Relaxed structures: EuCu2Si2

Films of EuCu2Si2 with (100) faces were cut to different thicknesses. Each has the bulk's composition, and bare surfaces. The in-plane lattice was held at the bulk's, and all atoms relaxed.

The (100) surface of EuCu2Si2 (I4/mmm), 4.0 Å film, spin-polarized, relaxed in PBEsol (VASP):
10
Lattice="9.8284 0 0 0 4.024 0 0 0 15.012" pbc="T T F"
Si 1.183 2.012 6.425
Si 8.646 2.012 6.425
Eu 4.914 2.012 6.454
Cu 2.314 0 6.732
Cu 7.514 0 6.732
Cu 2.6 2.012 8.28
Cu 7.229 2.012 8.28
Eu 0 0 8.558
Si 3.731 0 8.587
Si 6.097 0 8.587
